Relaxed structures: NaInSe2

Films of NaInSe2 with (11-20) faces were cut to different thicknesses. Each has the bulk's composition, and bare surfaces. The in-plane lattice was held at the bulk's, and all atoms relaxed.

The (11-20) surface of NaInSe2 (R-3m), 5.9 Å film, relaxed in PBEsol (GPAW):
12
Lattice="7.3241 -0.0012 0 -2.1479 6.5272 0 0 0 16.9663" pbc="T T F"
Na 3.662 -0.001 6.342
Se 0.853 1.694 6.42
Se 4.323 4.832 6.42
In -1.074 3.264 6.859
In 0 0 8.483
Se 4.963 1.448 8.483
Na 2.588 3.263 8.483
Se 0.214 5.078 8.483
In -1.074 3.264 10.108
Se 0.853 1.694 10.546
Se 4.323 4.832 10.546
Na 3.662 -0.001 10.624
